Relaxed structures: BaBiO2Cl

Films of BaBiO2Cl with (100) faces were cut to different thicknesses. Each has the bulk's composition, and bare surfaces. The in-plane lattice was held at the bulk's, and all atoms relaxed.

The (100) surface of BaBiO2Cl (Cmcm), 5.8 Å film, relaxed in LDA:
20
Lattice="12.5513 0 0 0 5.6281 0 0 0 18.5436" pbc="T T F"
O 6.276 0 4.477
O 6.276 2.814 4.477
Bi 7.245 1.407 5.613
Bi 5.306 4.221 5.613
O 6.276 0 7.156
O 6.276 2.814 7.156
Ba 4.874 1.407 8.579
Ba 7.677 4.221 8.579
Cl 1.69 1.407 8.7
Cl 10.861 4.221 8.7
Cl 7.966 1.407 9.844
Cl 4.585 4.221 9.844
Ba 11.15 1.407 9.964
Ba 1.402 4.221 9.964
O 0 0 11.388
O 0 2.814 11.388
Bi 0.97 1.407 12.93
Bi 11.582 4.221 12.93
O 0 0 14.067
O 0 2.814 14.067

The (100) surface of BaBiO2Cl (Cmcm), 8.7 Å film, relaxed in LDA:
30
Lattice="12.5513 0 0 0 5.6281 0 0 0 21.4347" pbc="T T F"
O 6.276 0 6.444
O 6.276 2.814 6.444
Bi 7.193 1.407 7.641
Bi 5.358 4.221 7.641
Cl 2.699 1.407 7.996
Cl 9.853 4.221 7.996
Ba 10.85 1.407 8.084
Ba 1.701 4.221 8.084
O 6.276 0 9.124
O 6.276 2.814 9.124
O 0 0 9.371
O 0 2.814 9.371
Bi 1.042 1.407 10.717
Ba 4.909 1.407 10.717
Cl 9.514 1.407 10.717
Cl 3.037 4.221 10.717
Ba 7.642 4.221 10.717
Bi 11.51 4.221 10.717
O 0 0 12.064
O 0 2.814 12.064
O 6.276 0 12.311
O 6.276 2.814 12.311
Cl 2.699 1.407 13.439
Ba 10.85 1.407 13.351
Ba 1.701 4.221 13.351
Cl 9.853 4.221 13.439
Bi 7.193 1.407 13.793
Bi 5.358 4.221 13.793
O 6.276 0 14.991
O 6.276 2.814 14.991

The (100) surface of BaBiO2Cl (Cmcm), 11.6 Å film, relaxed in LDA:
40
Lattice="12.5513 0 0 0 5.6281 0 0 0 24.3258" pbc="T T F"
O 6.276 0 6.236
O 6.276 2.814 6.236
Cl 1.546 1.407 7.124
Cl 11.005 4.221 7.124
Bi 7.22 1.407 7.401
Bi 5.332 4.221 7.401
Ba 11.108 1.407 8.071
Ba 1.443 4.221 8.071
O 6.276 0 8.905
O 6.276 2.814 8.905
O 0 0 9.638
O 0 2.814 9.638
Ba 4.851 1.407 10.396
Ba 7.701 4.221 10.396
Cl 9.417 1.407 10.673
Cl 3.134 4.221 10.673
Bi 1.008 1.407 10.971
Bi 11.543 4.221 10.971
O 6.276 0 12.047
O 6.276 2.814 12.047
O 0 0 12.279
O 0 2.814 12.279
Bi 7.284 1.407 13.355
Bi 5.268 4.221 13.355
Cl 3.142 1.407 13.652
Cl 9.41 4.221 13.652
Ba 11.126 1.407 13.93
Ba 1.425 4.221 13.93
O 6.276 0 14.688
O 6.276 2.814 14.688
O 0 0 15.42
O 0 2.814 15.42
Ba 4.832 1.407 16.255
Ba 7.719 4.221 16.255
Bi 0.944 1.407 16.925
Bi 11.607 4.221 16.925
Cl 7.822 1.407 17.202
Cl 4.729 4.221 17.202
O 0 0 18.089
O 0 2.814 18.089
